Relaxed structures: Cd2Zn3S2Se3

A uniaxial stress strained Cd2Zn3S2Se3 along [010]. Positive strain is tensile. Indices refer to the conventional cell of the ordered crystal (Imm2). The atoms and the rest of the lattice relaxed, so that the only stress is the imposed one.

Cd2Zn3S2Se3 (Imm2), relaxed in LDA (CP2K):
{"group": "Imm2", "cell": {"a": 3.973, "b": 3.992, "c": 28.558}, "sites": [["Cd", "2b", 0, 0.5, 0.2118], ["Cd", "2b", 0, 0.5, 0.5966], ["S", "2a", 0, 0, 0.265], ["S", "2a", 0, 0, 0.8505], ["Se", "2a", 0, 0, 0.0384], ["Se", "2a", 0, 0, 0.4419], ["Se", "2a", 0, 0, 0.6541], ["Zn", "2b", 0, 0.5, 0.3936], ["Zn", "2b", 0, 0.5, 0.8077], ["Zn", "2b", 0, 0.5, 0.9904]]}

Cd2Zn3S2Se3 (Imm2), -0.75% uniaxial strain along [010], relaxed in r2SCAN (our DFT code):
{"group": "Imm2", "cell": {"a": 4.018, "b": 4.03, "c": 29.133}, "sites": [["Cd", "2a", 0, 0, 0.4036], ["Cd", "2a", 0, 0, 0.7883], ["S", "2b", 0, 0.5, 0.2352], ["S", "2b", 0, 0.5, 0.6493], ["Se", "2b", 0, 0.5, 0.0579], ["Se", "2b", 0, 0.5, 0.4615], ["Se", "2b", 0, 0.5, 0.8458], ["Zn", "2a", 0, 0, 0.0097], ["Zn", "2a", 0, 0, 0.1925], ["Zn", "2a", 0, 0, 0.6063]]}

Cd2Zn3S2Se3 (Imm2), -0.75% uniaxial strain along [010], relaxed in PBEsol (our DFT code):
{"group": "Imm2", "cell": {"a": 3.992, "b": 4.003, "c": 28.905}, "sites": [["Cd", "2a", 0, 0, 0.4034], ["Cd", "2a", 0, 0, 0.7883], ["S", "2b", 0, 0.5, 0.2354], ["S", "2b", 0, 0.5, 0.6495], ["Se", "2b", 0, 0.5, 0.0578], ["Se", "2b", 0, 0.5, 0.4612], ["Se", "2b", 0, 0.5, 0.8458], ["Zn", "2a", 0, 0, 0.0095], ["Zn", "2a", 0, 0, 0.1927], ["Zn", "2a", 0, 0, 0.6064]]}

Cd2Zn3S2Se3 (Imm2), -0.75% uniaxial strain along [010], relaxed in LDA (CP2K):
{"group": "Imm2", "cell": {"a": 3.962, "b": 3.973, "c": 28.695}, "sites": [["Cd", "2b", 0, 0.5, 0.4036], ["Cd", "2b", 0, 0.5, 0.7884], ["S", "2a", 0, 0, 0.2349], ["S", "2a", 0, 0, 0.6493], ["Se", "2a", 0, 0, 0.0579], ["Se", "2a", 0, 0, 0.4615], ["Se", "2a", 0, 0, 0.8458], ["Zn", "2b", 0, 0.5, 0.0097], ["Zn", "2b", 0, 0.5, 0.1925], ["Zn", "2b", 0, 0.5, 0.6064]]}

Cd2Zn3S2Se3 (Imm2), -1.5% uniaxial strain along [010], relaxed in r2SCAN (our DFT code):
{"group": "Imm2", "cell": {"a": 3.988, "b": 4.029, "c": 29.271}, "sites": [["Cd", "2a", 0, 0, 0.4038], ["Cd", "2a", 0, 0, 0.7885], ["S", "2b", 0, 0.5, 0.2351], ["S", "2b", 0, 0.5, 0.6491], ["Se", "2b", 0, 0.5, 0.0577], ["Se", "2b", 0, 0.5, 0.4614], ["Se", "2b", 0, 0.5, 0.8457], ["Zn", "2a", 0, 0, 0.0098], ["Zn", "2a", 0, 0, 0.1926], ["Zn", "2a", 0, 0, 0.6063]]}

Cd2Zn3S2Se3 (Imm2), -1.5% uniaxial strain along [010], relaxed in PBEsol (our DFT code):
{"group": "Imm2", "cell": {"a": 3.962, "b": 4.003, "c": 29.043}, "sites": [["Cd", "2b", 0, 0.5, 0.4036], ["Cd", "2b", 0, 0.5, 0.7885], ["S", "2a", 0, 0, 0.2354], ["S", "2a", 0, 0, 0.6493], ["Se", "2a", 0, 0, 0.0576], ["Se", "2a", 0, 0, 0.461], ["Se", "2a", 0, 0, 0.8457], ["Zn", "2b", 0, 0.5, 0.0096], ["Zn", "2b", 0, 0.5, 0.1929], ["Zn", "2b", 0, 0.5, 0.6065]]}

Cd2Zn3S2Se3 (Imm2), -1.5% uniaxial strain along [010], relaxed in LDA (CP2K):
{"group": "Imm2", "cell": {"a": 3.932, "b": 3.973, "c": 28.831}, "sites": [["Cd", "2a", 0, 0, 0.4037], ["Cd", "2a", 0, 0, 0.7886], ["S", "2b", 0, 0.5, 0.2348], ["S", "2b", 0, 0.5, 0.6492], ["Se", "2b", 0, 0.5, 0.0577], ["Se", "2b", 0, 0.5, 0.4613], ["Se", "2b", 0, 0.5, 0.8457], ["Zn", "2a", 0, 0, 0.0098], ["Zn", "2a", 0, 0, 0.1926], ["Zn", "2a", 0, 0, 0.6065]]}

Cd2Zn3S2Se3 (Imm2), -2.25% uniaxial strain along [010], relaxed in r2SCAN (our DFT code):
{"group": "Imm2", "cell": {"a": 3.958, "b": 4.029, "c": 29.407}, "sites": [["Cd", "2b", 0, 0.5, 0.4039], ["Cd", "2b", 0, 0.5, 0.7887], ["S", "2a", 0, 0, 0.235], ["S", "2a", 0, 0, 0.649], ["Se", "2a", 0, 0, 0.0575], ["Se", "2a", 0, 0, 0.4612], ["Se", "2a", 0, 0, 0.8457], ["Zn", "2b", 0, 0.5, 0.0099], ["Zn", "2b", 0, 0.5, 0.1927], ["Zn", "2b", 0, 0.5, 0.6064]]}

Cd2Zn3S2Se3 (Imm2), -2.25% uniaxial strain along [010], relaxed in PBEsol (our DFT code):
{"group": "Imm2", "cell": {"a": 3.931, "b": 4.003, "c": 29.178}, "sites": [["Cd", "2a", 0, 0, 0.4037], ["Cd", "2a", 0, 0, 0.7888], ["S", "2b", 0, 0.5, 0.2353], ["S", "2b", 0, 0.5, 0.6491], ["Se", "2b", 0, 0.5, 0.0574], ["Se", "2b", 0, 0.5, 0.4609], ["Se", "2b", 0, 0.5, 0.8456], ["Zn", "2a", 0, 0, 0.0097], ["Zn", "2a", 0, 0, 0.193], ["Zn", "2a", 0, 0, 0.6066]]}

Cd2Zn3S2Se3 (Imm2), -2.25% uniaxial strain along [010], relaxed in LDA (CP2K):
{"group": "Imm2", "cell": {"a": 3.902, "b": 3.973, "c": 28.964}, "sites": [["Cd", "2b", 0, 0.5, 0.4039], ["Cd", "2b", 0, 0.5, 0.7888], ["S", "2a", 0, 0, 0.2348], ["S", "2a", 0, 0, 0.649], ["Se", "2a", 0, 0, 0.0575], ["Se", "2a", 0, 0, 0.4611], ["Se", "2a", 0, 0, 0.8456], ["Zn", "2b", 0, 0.5, 0.0099], ["Zn", "2b", 0, 0.5, 0.1927], ["Zn", "2b", 0, 0.5, 0.6066]]}

Cd2Zn3S2Se3 (Imm2), -2.25% uniaxial strain along [010], other dimensions held, relaxed in r2SCAN (our DFT code):
{"group": "Imm2", "cell": {"a": 3.958, "b": 4.031, "c": 28.994}, "sites": [["Cd", "2a", 0, 0, 0.404], ["Cd", "2a", 0, 0, 0.7886], ["S", "2b", 0, 0.5, 0.2348], ["S", "2b", 0, 0.5, 0.649], ["Se", "2b", 0, 0.5, 0.0576], ["Se", "2b", 0, 0.5, 0.4613], ["Se", "2b", 0, 0.5, 0.8456], ["Zn", "2a", 0, 0, 0.01], ["Zn", "2a", 0, 0, 0.1927], ["Zn", "2a", 0, 0, 0.6066]]}

Cd2Zn3S2Se3 (Imm2), -2.25% uniaxial strain along [010], other dimensions held, relaxed in PBEsol (our DFT code):
{"group": "Imm2", "cell": {"a": 3.931, "b": 4.004, "c": 28.765}, "sites": [["Cd", "2b", 0, 0.5, 0.4038], ["Cd", "2b", 0, 0.5, 0.7886], ["S", "2a", 0, 0, 0.235], ["S", "2a", 0, 0, 0.6491], ["Se", "2a", 0, 0, 0.0575], ["Se", "2a", 0, 0, 0.461], ["Se", "2a", 0, 0, 0.8455], ["Zn", "2b", 0, 0.5, 0.0098], ["Zn", "2b", 0, 0.5, 0.1929], ["Zn", "2b", 0, 0.5, 0.6067]]}

Cd2Zn3S2Se3 (Imm2), -2.25% uniaxial strain along [010], other dimensions held, relaxed in LDA (CP2K):
{"group": "Imm2", "cell": {"a": 3.902, "b": 3.973, "c": 28.558}, "sites": [["Cd", "2a", 0, 0, 0.4039], ["Cd", "2a", 0, 0, 0.7887], ["S", "2b", 0, 0.5, 0.2346], ["S", "2b", 0, 0.5, 0.649], ["Se", "2b", 0, 0.5, 0.0576], ["Se", "2b", 0, 0.5, 0.4612], ["Se", "2b", 0, 0.5, 0.8455], ["Zn", "2a", 0, 0, 0.01], ["Zn", "2a", 0, 0, 0.1927], ["Zn", "2a", 0, 0, 0.6068]]}
